Relaxed structures: HfTi3CrC5

Biaxial strain was applied to HfTi3CrC5 in the (0001) plane. Positive strain is tensile. The atoms and the rest of the lattice relaxed, so that the only stress is the imposed one.

HfTi3CrC5 (R3m), relaxed in PBEsol (VASP):
{"group": "R3m", "cell": {"a": 3.053, "c": 37.111}, "sites": [["C", "3a", 0, 0, 0.0951], ["C", "3a", 0, 0, 0.3033], ["C", "3a", 0, 0, 0.5031], ["C", "3a", 0, 0, 0.6952], ["C", "3a", 0, 0, 0.9032], ["Cr", "3a", 0, 0, 0.9992], ["Hf", "3a", 0, 0, 0.7993], ["Ti", "3a", 0, 0, 0.2031], ["Ti", "3a", 0, 0, 0.3952], ["Ti", "3a", 0, 0, 0.6032]]}

HfTi3CrC5 (R3m), relaxed in SCAN+rVV10 (VASP):
{"group": "R3m", "cell": {"a": 3.066, "c": 37.267}, "sites": [["C", "3a", 0, 0, 0.0955], ["C", "3a", 0, 0, 0.3031], ["C", "3a", 0, 0, 0.5027], ["C", "3a", 0, 0, 0.6955], ["C", "3a", 0, 0, 0.9031], ["Cr", "3a", 0, 0, 0.9993], ["Hf", "3a", 0, 0, 0.7992], ["Ti", "3a", 0, 0, 0.2029], ["Ti", "3a", 0, 0, 0.3954], ["Ti", "3a", 0, 0, 0.6033]]}

HfTi3CrC5 (R3m), -0.75% biaxial strain in the (0001) plane, relaxed in r2SCAN (VASP):
{"group": "R3m", "cell": {"a": 3.056, "c": 37.56}, "sites": [["C", "3a", 0, 0, 0.0969], ["C", "3a", 0, 0, 0.3045], ["C", "3a", 0, 0, 0.4971], ["C", "3a", 0, 0, 0.697], ["C", "3a", 0, 0, 0.9045], ["Cr", "3a", 0, 0, 0.0007], ["Hf", "3a", 0, 0, 0.2007], ["Ti", "3a", 0, 0, 0.3969], ["Ti", "3a", 0, 0, 0.6045], ["Ti", "3a", 0, 0, 0.7971]]}

HfTi3CrC5 (R3m), -0.75% biaxial strain in the (0001) plane, relaxed in PBEsol (VASP):
{"group": "R3m", "cell": {"a": 3.03, "c": 37.297}, "sites": [["C", "3a", 0, 0, 0.0968], ["C", "3a", 0, 0, 0.3048], ["C", "3a", 0, 0, 0.4968], ["C", "3a", 0, 0, 0.6968], ["C", "3a", 0, 0, 0.9049], ["Cr", "3a", 0, 0, 0.0008], ["Hf", "3a", 0, 0, 0.2007], ["Ti", "3a", 0, 0, 0.3969], ["Ti", "3a", 0, 0, 0.6046], ["Ti", "3a", 0, 0, 0.797]]}

HfTi3CrC5 (R3m), -0.75% biaxial strain in the (0001) plane, relaxed in SCAN+rVV10 (VASP):
{"group": "R3m", "cell": {"a": 3.043, "c": 37.442}, "sites": [["C", "3a", 0, 0, 0.0955], ["C", "3a", 0, 0, 0.3031], ["C", "3a", 0, 0, 0.5028], ["C", "3a", 0, 0, 0.6955], ["C", "3a", 0, 0, 0.9031], ["Cr", "3a", 0, 0, 0.9993], ["Hf", "3a", 0, 0, 0.7992], ["Ti", "3a", 0, 0, 0.2028], ["Ti", "3a", 0, 0, 0.3955], ["Ti", "3a", 0, 0, 0.6032]]}

HfTi3CrC5 (R3m), -1.5% biaxial strain in the (0001) plane, relaxed in r2SCAN (VASP):
{"group": "R3m", "cell": {"a": 3.032, "c": 37.74}, "sites": [["C", "3a", 0, 0, 0.0969], ["C", "3a", 0, 0, 0.3044], ["C", "3a", 0, 0, 0.4971], ["C", "3a", 0, 0, 0.697], ["C", "3a", 0, 0, 0.9046], ["Cr", "3a", 0, 0, 0.0007], ["Hf", "3a", 0, 0, 0.2007], ["Ti", "3a", 0, 0, 0.397], ["Ti", "3a", 0, 0, 0.6044], ["Ti", "3a", 0, 0, 0.7972]]}

HfTi3CrC5 (R3m), -1.5% biaxial strain in the (0001) plane, relaxed in PBEsol (VASP):
{"group": "R3m", "cell": {"a": 3.007, "c": 37.486}, "sites": [["C", "3a", 0, 0, 0.0968], ["C", "3a", 0, 0, 0.3047], ["C", "3a", 0, 0, 0.4968], ["C", "3a", 0, 0, 0.6968], ["C", "3a", 0, 0, 0.9049], ["Cr", "3a", 0, 0, 0.0008], ["Hf", "3a", 0, 0, 0.2007], ["Ti", "3a", 0, 0, 0.397], ["Ti", "3a", 0, 0, 0.6045], ["Ti", "3a", 0, 0, 0.797]]}

HfTi3CrC5 (R3m), -1.5% biaxial strain in the (0001) plane, relaxed in SCAN+rVV10 (VASP):
{"group": "R3m", "cell": {"a": 3.02, "c": 37.625}, "sites": [["C", "3a", 0, 0, 0.0969], ["C", "3a", 0, 0, 0.3045], ["C", "3a", 0, 0, 0.4971], ["C", "3a", 0, 0, 0.697], ["C", "3a", 0, 0, 0.9045], ["Cr", "3a", 0, 0, 0.0007], ["Hf", "3a", 0, 0, 0.2006], ["Ti", "3a", 0, 0, 0.3971], ["Ti", "3a", 0, 0, 0.6044], ["Ti", "3a", 0, 0, 0.7972]]}

HfTi3CrC5 (R3m), -2.25% biaxial strain in the (0001) plane, relaxed in r2SCAN (VASP):
{"group": "R3m", "cell": {"a": 3.009, "c": 37.921}, "sites": [["C", "3a", 0, 0, 0.0969], ["C", "3a", 0, 0, 0.3044], ["C", "3a", 0, 0, 0.497], ["C", "3a", 0, 0, 0.6971], ["C", "3a", 0, 0, 0.9046], ["Cr", "3a", 0, 0, 0.0007], ["Hf", "3a", 0, 0, 0.2006], ["Ti", "3a", 0, 0, 0.3972], ["Ti", "3a", 0, 0, 0.6042], ["Ti", "3a", 0, 0, 0.7973]]}

HfTi3CrC5 (R3m), -2.25% biaxial strain in the (0001) plane, relaxed in PBEsol (VASP):
{"group": "R3m", "cell": {"a": 2.985, "c": 37.677}, "sites": [["C", "3a", 0, 0, 0.0951], ["C", "3a", 0, 0, 0.3031], ["C", "3a", 0, 0, 0.5033], ["C", "3a", 0, 0, 0.6953], ["C", "3a", 0, 0, 0.9032], ["Cr", "3a", 0, 0, 0.9993], ["Hf", "3a", 0, 0, 0.7994], ["Ti", "3a", 0, 0, 0.2029], ["Ti", "3a", 0, 0, 0.3956], ["Ti", "3a", 0, 0, 0.6029]]}

HfTi3CrC5 (R3m), -2.25% biaxial strain in the (0001) plane, relaxed in SCAN+rVV10 (VASP):
{"group": "R3m", "cell": {"a": 2.997, "c": 37.813}, "sites": [["C", "3a", 0, 0, 0.0969], ["C", "3a", 0, 0, 0.3044], ["C", "3a", 0, 0, 0.497], ["C", "3a", 0, 0, 0.6971], ["C", "3a", 0, 0, 0.9045], ["Cr", "3a", 0, 0, 0.0007], ["Hf", "3a", 0, 0, 0.2005], ["Ti", "3a", 0, 0, 0.3972], ["Ti", "3a", 0, 0, 0.6043], ["Ti", "3a", 0, 0, 0.7973]]}

HfTi3CrC5 (R3m), -2.25% biaxial strain in the (0001) plane, other dimensions held, relaxed in r2SCAN (VASP):
{"group": "R3m", "cell": {"a": 3.009, "c": 37.385}, "sites": [["C", "3a", 0, 0, 0.0969], ["C", "3a", 0, 0, 0.3045], ["C", "3a", 0, 0, 0.497], ["C", "3a", 0, 0, 0.697], ["C", "3a", 0, 0, 0.9047], ["Cr", "3a", 0, 0, 0.0007], ["Hf", "3a", 0, 0, 0.2007], ["Ti", "3a", 0, 0, 0.397], ["Ti", "3a", 0, 0, 0.6045], ["Ti", "3a", 0, 0, 0.7971]]}

HfTi3CrC5 (R3m), -2.25% biaxial strain in the (0001) plane, other dimensions held, relaxed in PBEsol (VASP):
{"group": "R3m", "cell": {"a": 2.985, "c": 37.112}, "sites": [["C", "3a", 0, 0, 0.095], ["C", "3a", 0, 0, 0.3032], ["C", "3a", 0, 0, 0.5033], ["C", "3a", 0, 0, 0.6952], ["C", "3a", 0, 0, 0.9033], ["Cr", "3a", 0, 0, 0.9992], ["Hf", "3a", 0, 0, 0.7993], ["Ti", "3a", 0, 0, 0.203], ["Ti", "3a", 0, 0, 0.3954], ["Ti", "3a", 0, 0, 0.603]]}

HfTi3CrC5 (R3m), -2.25% biaxial strain in the (0001) plane, other dimensions held, relaxed in SCAN+rVV10 (VASP):
{"group": "R3m", "cell": {"a": 2.997, "c": 37.267}, "sites": [["C", "3a", 0, 0, 0.0969], ["C", "3a", 0, 0, 0.3045], ["C", "3a", 0, 0, 0.4971], ["C", "3a", 0, 0, 0.697], ["C", "3a", 0, 0, 0.9046], ["Cr", "3a", 0, 0, 0.0007], ["Hf", "3a", 0, 0, 0.2007], ["Ti", "3a", 0, 0, 0.397], ["Ti", "3a", 0, 0, 0.6044], ["Ti", "3a", 0, 0, 0.7972]]}
